Computed properties of FeIrMnGa (F-43m)

This crystal was derived from FeIrNiGa (F-43m) by replacing Ni by Mn.

We optimised the atoms and lattice with plane-wave r2SCAN in our DFT code, keeping the symmetry. For comparison we relaxed it with the hybrid HSE06 (our DFT code) and PBEsol (our DFT code).

Computing times, on virtual CPUs of a shared AMD EPYC server
Method | k-points | One run
r2SCAN (our DFT code) | 10×10×10 | 48 s on 1 CPU
r2SCAN (VASP) | 10×10×10 | not given
PBEsol (our DFT code) | 10×10×10 | 30 s on 1 CPU
TM (VASP) | 10×10×10 | not given
r2SCAN+rVV10 (our DFT code) | 10×10×10 | 31 s on 1 CPU
HSE12s (our DFT code) | 8×8×8 | 54 s on 6 CPUs
HSE06 (our DFT code) | 8×8×8 | 52 s on 6 CPUs
RPA@PBEsol (VASP) | n/a | not given
PBEsol+DMFT (w2dynamics) | 18×18×18 | not given
One run is the wall time to compute the 4-atom cell from scratch, at fixed geometry with those k-points, plus any analysis of its bands, orbitals and charges, which differs between methods. The RPA's time for a cell covers about twenty starts of its program, on the primitive cell and several k-meshes, which count as one run. DMFT's k-points and times are for primitive cells, which can have fewer atoms, and one run covers its bands and all the iterations of its loop.

r2SCAN tends to overstate a metal's moments. The formation energy's elemental references include antiferromagnetic fcc Mn. HSE06 tends to make a metal's bands too wide and its moments too large, so a GGA is often nearer to measurement. The density of states is a broadened average over interpolated bands, and can be 20% or more from the value at the Fermi level itself. Bulk FeIrMnGa was computed with parallel spins. At its relaxed geometry under PBEsol, the lower of two antiparallel starts ends within 15 meV per magnetic atom, so the true order is left open. That test may not hold for r2SCAN, which finds much larger moments.

{"space_group": "F-43m (No. 216)", "abc_angstrom": [6.003, 6.003, 6.003], "angles": [90, 90, 90], "sites": [["Fe", "4a", 0, 0, 0], ["Mn", "4c", 0.25, 0.25, 0.25], ["Ga", "4b", 0, 0, 0.5], ["Ir", "4d", 0.25, 0.25, 0.75]]}

At 0 K, PBEsol finds no imaginary vibration at the zone centre, though HSE06 finds it unstable, with imaginary vibration at the zone centre (down to 375i cm⁻¹). The RPA's numerical error is about 5 meV per atom in a crystal with a clear gap and 15 in one without (40 in a magnetic metal), or at times three times that, so it doesn't resolve smaller differences. Its formation energies count from magnetic elements whose own energies can be 0.1 to 0.2 eV per atom off. In RPA@PBEsol (VASP), at the r2SCAN geometry and so with some strain energy, this crystal's formation energy from the elements is −0.269 eV/atom.

Formation energy (eV/atom): r2SCAN gives −0.308, HSE06 gives −0.353, PBEsol gives −0.141
Spin moment per atom (μB): r2SCAN gives 1.74, HSE06 gives 1.98, PBEsol gives 1.47
Volume per atom (Å³): r2SCAN gives 13.52, HSE06 gives 14.04, PBEsol gives 12.87
Bulk modulus (GPa): PBEsol gives 197
Density of states at E_F (states/eV per atom): r2SCAN gives 0.78, HSE06 gives 0.48, PBEsol gives 0.82

It has no band gap in r2SCAN, and the states at the Fermi level are mainly Fe d and Mn d. It has none in HSE12s or HSE06 either. Dynamical mean-field theory (PBEsol+DMFT in w2dynamics; U = 6.6 eV and J = 0.82 eV on Fe d; U = 6 eV and J = 0.76 eV on Mn d) describes the paramagnet at 600 K. Such results depend on U and J. The paramagnet is a bad metal, in which d electrons of Mn scatter too strongly to form quasiparticles, so it has no mass enhancement. It has unscreened d moments of up to 3.2 μB.